Relaxed structures: ZnAlInSe4

One point defect at a time was put into ZnAlInSe4: In-on-Al antisite; Al-on-In antisite. The perfect cell has 35 atoms. Its lattice was held, and the atoms relaxed.

ZnAlInSe4 (I-4), relaxed in r2SCAN:
{"group": "I-4", "cell": {"a": 5.592, "c": 11.503}, "sites": [["Al", "2b", 0, 0, 0.5], ["In", "2c", 0, 0.5, 0.25], ["Se", "8g", 0.2219, 0.2672, 0.6237], ["Zn", "2a", 0, 0, 0]]}

A neutral In-on-Al antisite in ZnAlInSe4 (I-4), 35-atom cell, relaxed in r2SCAN:
{"group": "I-4", "cell": {"a": 12.503, "c": 11.503}, "sites": [["Al", "8g", 0.1017, 0.2007, 0.7487], ["In", "2b", 0, 0, 0.5], ["In", "2c", 0, 0.5, 0.25], ["In", "8g", 0.1, 0.7034, 0.9981], ["Se", "8g", 0.0389, 0.343, 0.6257], ["Se", "8g", 0.0392, 0.8641, 0.8717], ["Se", "8g", 0.0583, 0.8367, 0.3753], ["Se", "8g", 0.0686, 0.3478, 0.1162], ["Se", "8g", 0.2378, 0.7442, 0.6277], ["Zn", "2d", 0, 0.5, 0.75], ["Zn", "8g", 0.098, 0.1971, 0.2497]]}

A neutral In-on-Al antisite in ZnAlInSe4 (I-4), 35-atom cell, relaxed in PBE:
{"group": "I-4", "cell": {"a": 12.615, "c": 11.635}, "sites": [["Al", "8g", 0.1018, 0.7006, 0.9987], ["In", "2b", 0, 0, 0.5], ["In", "2d", 0, 0.5, 0.75], ["In", "8g", 0.0996, 0.2036, 0.248], ["Se", "8g", 0.0384, 0.8425, 0.8756], ["Se", "8g", 0.0386, 0.365, 0.1217], ["Se", "8g", 0.0587, 0.3359, 0.6255], ["Se", "8g", 0.0697, 0.8481, 0.3659], ["Se", "8g", 0.2372, 0.2435, 0.8771], ["Zn", "2a", 0, 0, 0], ["Zn", "8g", 0.0982, 0.6972, 0.4997]]}

A neutral Al-on-In antisite in ZnAlInSe4 (I-4), 35-atom cell, relaxed in r2SCAN:
{"group": "I-4", "cell": {"a": 12.503, "c": 11.503}, "sites": [["Al", "2b", 0, 0, 0.5], ["Al", "2c", 0, 0.5, 0.25], ["Al", "8g", 0.0979, 0.1979, 0.7443], ["In", "8g", 0.098, 0.7019, 0.0002], ["Se", "8g", 0.0378, 0.3436, 0.624], ["Se", "8g", 0.0426, 0.8634, 0.8709], ["Se", "8g", 0.0539, 0.848, 0.3838], ["Se", "8g", 0.063, 0.3556, 0.1294], ["Se", "8g", 0.2389, 0.2587, 0.8711], ["Zn", "2d", 0, 0.5, 0.75], ["Zn", "8g", 0.1, 0.1987, 0.2553]]}

A neutral Al-on-In antisite in ZnAlInSe4 (I-4), 35-atom cell, relaxed in PBE:
{"group": "I-4", "cell": {"a": 12.615, "c": 11.635}, "sites": [["Al", "2b", 0, 0, 0.5], ["Al", "2c", 0, 0.5, 0.25], ["Al", "8g", 0.0978, 0.1978, 0.7441], ["In", "8g", 0.0982, 0.702, 0.0002], ["Se", "8g", 0.0371, 0.3432, 0.6237], ["Se", "8g", 0.042, 0.8642, 0.871], ["Se", "8g", 0.0542, 0.8476, 0.3843], ["Se", "8g", 0.0634, 0.3559, 0.1293], ["Se", "8g", 0.2382, 0.2595, 0.8711], ["Zn", "2d", 0, 0.5, 0.75], ["Zn", "8g", 0.1001, 0.1986, 0.2553]]}
